Relaxed structures: Sc3InGa2N6

In Sc3InGa2N6, a fraction x of the Sc atoms was replaced by Y. Every composition used one cell of 12 atoms with 3 of these sites, and the atoms and the lattice relaxed.

YSc2InGa2N6 (Cm), relaxed in PBEsol:
{"group": "Cm", "cell": {"a": 16.241, "b": 3.182, "c": 5.621, "beta": 109.17}, "sites": [["Ga", "2a", 0.1698, 0.5, 0.3552], ["Ga", "2a", 0.3301, 0, 0.6543], ["In", "2a", 0.332, 0.5, 0.1699], ["N", "2a", 0.0867, 0, 0.4266], ["N", "2a", 0.087, 0.5, 0.8885], ["N", "2a", 0.2424, 0, 0.2735], ["N", "2a", 0.2539, 0.5, 0.7372], ["N", "2a", 0.4125, 0.5, 0.5795], ["N", "2a", 0.4147, 0, 0.0877], ["Sc", "2a", 0.0004, 0.5, 0.5014], ["Sc", "2a", 0.1698, 0, 0.8273], ["Y", "2a", 0.0008, 0, 0.9989]]}

Y2ScInGa2N6 (Cm), unstable to distortion according to a learned potential, relaxed in PBEsol:
{"group": "Cm", "cell": {"a": 16.525, "b": 3.229, "c": 5.715, "beta": 108.26}, "sites": [["Ga", "2a", 0.1749, 0.5, 0.3658], ["Ga", "2a", 0.3425, 0, 0.7048], ["In", "2a", 0.1635, 0, 0.8221], ["N", "2a", 0.0783, 0.5, 0.8769], ["N", "2a", 0.0878, 0, 0.4182], ["N", "2a", 0.2331, 0, 0.2395], ["N", "2a", 0.2584, 0.5, 0.717], ["N", "2a", 0.4137, 0, 0.0861], ["N", "2a", 0.4164, 0.5, 0.5829], ["Sc", "2a", 0, 0.5, 0.5019], ["Y", "2a", 0.0062, 0, 0.0072], ["Y", "2a", 0.325, 0.5, 0.1776]]}

Y3InGa2N6 (Cm), unstable to distortion according to a learned potential, relaxed in r2SCAN:
{"group": "Cm", "cell": {"a": 16.787, "b": 3.279, "c": 5.835, "beta": 107.94}, "sites": [["Ga", "2a", 0.1774, 0.5, 0.3707], ["Ga", "2a", 0.3428, 0, 0.7075], ["In", "2a", 0.1647, 0, 0.8253], ["N", "2a", 0.0811, 0.5, 0.8896], ["N", "2a", 0.092, 0, 0.4149], ["N", "2a", 0.2347, 0, 0.2385], ["N", "2a", 0.2558, 0.5, 0.7199], ["N", "2a", 0.4103, 0.5, 0.588], ["N", "2a", 0.4121, 0, 0.0766], ["Y", "2a", 0.0069, 0, 0.0043], ["Y", "2a", 0.3223, 0.5, 0.1695], ["Y", "2a", 0.4999, 0, 0.4951]]}
